Relaxed structures: C4H12F4O2S2Sn2

In C4H12F4O2S2Sn2 at 4.5 GPa, every Sn atom was replaced by Si, Ge or Pb. Each began in the structure of C4H12F4O2S2Sn2, and the atoms and the lattice relaxed at 4.5 GPa within its symmetry.

C4H12F4O2S2Sn2 (P-1), at 4.5 GPa, relaxed in r2SCAN+rVV10:
{"group": "P-1", "cell": {"a": 5.111, "b": 7.261, "c": 7.318, "alpha": 73.32, "beta": 74.38, "gamma": 72.79}, "sites": [["C", "2i", 0.2441, 0.8009, 0.5542], ["C", "2i", 0.3684, 0.4313, 0.2467], ["F", "2i", 0.0934, 0.9039, 0.154], ["F", "2i", 0.4697, 0.9701, 0.8337], ["H", "2i", 0.1406, 0.8867, 0.6641], ["H", "2i", 0.1644, 0.4586, 0.213], ["H", "2i", 0.192, 0.6581, 0.5906], ["H", "2i", 0.203, 0.8856, 0.4125], ["H", "2i", 0.4, 0.5631, 0.2715], ["H", "2i", 0.4683, 0.6252, 0.8676], ["O", "2i", 0.2583, 0.3524, 0.6292], ["S", "2i", 0.3908, 0.2418, 0.4639], ["Sn", "2i", 0.1804, 0.1883, 0.9529]]}

C4H12F4O2S2Ge2 (P-1), at 4.5 GPa, relaxed in r2SCAN+rVV10:
{"group": "P-1", "cell": {"a": 4.935, "b": 7.128, "c": 7.335, "alpha": 74.96, "beta": 73.15, "gamma": 73.57}, "sites": [["C", "2i", 0.2262, 0.5662, 0.7967], ["C", "2i", 0.3756, 0.2318, 0.4146], ["F", "2i", 0.1052, 0.1543, 0.8766], ["F", "2i", 0.4492, 0.8131, 0.9924], ["Ge", "2i", 0.1815, 0.906, 0.1949], ["H", "2i", 0.1062, 0.6886, 0.8715], ["H", "2i", 0.1653, 0.1984, 0.4394], ["H", "2i", 0.1838, 0.4246, 0.8821], ["H", "2i", 0.1885, 0.5904, 0.6526], ["H", "2i", 0.4122, 0.2525, 0.5466], ["H", "2i", 0.4555, 0.8846, 0.6489], ["O", "2i", 0.257, 0.6247, 0.3528], ["S", "2i", 0.3979, 0.4531, 0.2358]]}

C4H12F4O2S2Ge2 (P-1), at 4.5 GPa, relaxed in rVV10:
{"group": "P-1", "cell": {"a": 5.021, "b": 7.139, "c": 7.4, "alpha": 75.06, "beta": 72.62, "gamma": 73.97}, "sites": [["C", "2i", 0.225, 0.5677, 0.796], ["C", "2i", 0.3707, 0.2327, 0.4195], ["F", "2i", 0.1047, 0.1549, 0.8783], ["F", "2i", 0.4591, 0.8142, 0.9841], ["Ge", "2i", 0.1855, 0.9166, 0.1877], ["H", "2i", 0.1105, 0.6871, 0.8759], ["H", "2i", 0.1595, 0.2029, 0.4455], ["H", "2i", 0.1806, 0.4246, 0.8778], ["H", "2i", 0.1858, 0.5971, 0.6527], ["H", "2i", 0.4075, 0.2532, 0.5507], ["H", "2i", 0.4656, 0.8851, 0.6442], ["O", "2i", 0.2634, 0.6294, 0.3558], ["S", "2i", 0.3994, 0.4551, 0.2387]]}

C4H12F4O2S2Pb2 (P-1), at 4.5 GPa, relaxed in r2SCAN+rVV10:
{"group": "P-1", "cell": {"a": 5.303, "b": 7.18, "c": 7.322, "alpha": 75.06, "beta": 70.1, "gamma": 72.94}, "sites": [["C", "2i", 0.2533, 0.5527, 0.815], ["C", "2i", 0.3721, 0.2509, 0.433], ["F", "2i", 0.1086, 0.1519, 0.8864], ["F", "2i", 0.4796, 0.8231, 0.97], ["H", "2i", 0.1595, 0.2378, 0.4884], ["H", "2i", 0.1607, 0.6511, 0.9225], ["H", "2i", 0.1861, 0.6046, 0.6821], ["H", "2i", 0.2193, 0.4058, 0.883], ["H", "2i", 0.4408, 0.2667, 0.5511], ["H", "2i", 0.4929, 0.8706, 0.6416], ["O", "2i", 0.2626, 0.6393, 0.3728], ["Pb", "2i", 0.1665, 0.9846, 0.1918], ["S", "2i", 0.3848, 0.4721, 0.2521]]}

C4H12F4O2S2Pb2 (P-1), at 4.5 GPa, relaxed in rVV10:
{"group": "P-1", "cell": {"a": 5.518, "b": 7.108, "c": 7.378, "alpha": 90.2, "beta": 111.88, "gamma": 107.79}, "sites": [["C", "2i", 0.0795, 0.4538, 0.8194], ["C", "2i", 0.1914, 0.2547, 0.5645], ["F", "2i", 0.0068, 0.1482, 0.121], ["F", "2i", 0.4564, 0.1821, 0.969], ["H", "2i", 0.0024, 0.2676, 0.4528], ["H", "2i", 0.1015, 0.3582, 0.936], ["H", "2i", 0.1092, 0.6037, 0.8779], ["H", "2i", 0.1165, 0.603, 0.3093], ["H", "2i", 0.1469, 0.1294, 0.6464], ["H", "2i", 0.3369, 0.2481, 0.4991], ["O", "2i", 0.3608, 0.6525, 0.6159], ["Pb", "2i", 0.3484, 0.0036, 0.1921], ["S", "2i", 0.3602, 0.4773, 0.7429]]}
